Relaxed structures: Al2Cu

In Al2Cu, one Cu atom in 8 was replaced by Fe, Pd or Pt. All runs used one cell of 24 atoms, in which the atoms and the lattice relaxed.

Fe substituting for Cu in Al2Cu (I4/mcm), 1 in 8, relaxed in PBEsol (VASP):
{"group": "I422", "cell": {"a": 8.481, "c": 9.574}, "sites": [["Al", "16k", 0.0886, 0.2429, 0.3794], ["Al", "16k", 0.0908, 0.252, 0.8745], ["Cu", "2a", 0, 0, 0], ["Cu", "4c", 0, 0.5, 0], ["Cu", "4d", 0, 0.5, 0.25], ["Cu", "4e", 0, 0, 0.2456], ["Fe", "2b", 0, 0, 0.5]]}

Pd substituting for Cu in Al2Cu (I4/mcm), 1 in 8, relaxed in PBEsol (VASP):
{"group": "I422", "cell": {"a": 8.509, "c": 9.718}, "sites": [["Al", "16k", 0.0907, 0.2513, 0.3731], ["Al", "16k", 0.0913, 0.2515, 0.8758], ["Cu", "2a", 0, 0, 0], ["Cu", "4c", 0, 0.5, 0], ["Cu", "4d", 0, 0.5, 0.25], ["Cu", "4e", 0, 0, 0.2427], ["Pd", "2b", 0, 0, 0.5]]}

Pt substituting for Cu in Al2Cu (I4/mcm), 1 in 8, relaxed in PBEsol (VASP):
{"group": "I422", "cell": {"a": 8.517, "c": 9.719}, "sites": [["Al", "16k", 0.0908, 0.2515, 0.3735], ["Al", "16k", 0.0918, 0.252, 0.876], ["Cu", "2a", 0, 0, 0], ["Cu", "4c", 0, 0.5, 0], ["Cu", "4d", 0, 0.5, 0.25], ["Cu", "4e", 0, 0, 0.2412], ["Pt", "2b", 0, 0, 0.5]]}
